Relaxed structures: FeCo2

The outermost plane of Fe on both faces of a (001) film of FeCo2 was replaced by Mn or Ru. The film has 12 atoms in its cell. They relaxed, at the in-plane lattice that an earlier step gave it.

A (001) film of FeCo2, about 8 Å thick ({0001} on the underlying hexagonal axes), spin-polarized, relaxed in PBEsol:
12
Lattice="6.5537 -0.0002 0 -0.4556 2.401 0 0 0 19.1004" pbc="T T F"
Fe 3.322 1.874 6.396
Co 1.4 0.266 6.575
Co 5.655 1.073 6.593
Fe 2.792 0.53 8.501
Co 4.683 2.132 8.539
Co 0.446 1.328 8.552
Co 5.652 1.073 10.548
Co 1.415 0.269 10.561
Fe 3.306 1.871 10.6
Co 0.443 1.328 12.508
Co 4.698 2.135 12.525
Fe 2.776 0.527 12.704

A (001) film of FeCo2, about 8 Å thick ({0001} on the underlying hexagonal axes), with Mn for the outermost Fe, spin-polarized, relaxed in PBEsol:
12
Lattice="6.5537 -0.0002 0 -0.4556 2.401 0 0 0 19.3088" pbc="T T F"
Mn 3.325 1.875 6.353
Co 1.388 0.263 6.674
Co 5.665 1.075 6.705
Fe 2.792 0.53 8.567
Co 4.647 2.126 8.638
Co 0.427 1.325 8.666
Co 5.671 1.076 10.643
Co 1.451 0.275 10.671
Fe 3.306 1.871 10.742
Co 0.434 1.326 12.604
Co 4.71 2.137 12.635
Mn 2.773 0.526 12.956

A (001) film of FeCo2, about 8 Å thick ({0001} on the underlying hexagonal axes), with Ru for the outermost Fe, spin-polarized, relaxed in PBEsol:
12
Lattice="6.5537 -0.0002 0 -0.4556 2.401 0 0 0 19.3088" pbc="T T F"
Ru 3.289 1.868 6.553
Co 1.352 0.256 6.693
Co 5.676 1.077 6.691
Fe 2.789 0.529 8.609
Co 0.454 1.33 8.638
Co 4.701 2.136 8.621
Co 1.398 0.265 10.688
Co 5.644 1.071 10.671
Fe 3.309 1.872 10.7
Co 0.422 1.324 12.618
Co 4.746 2.144 12.616
Ru 2.809 0.533 12.756
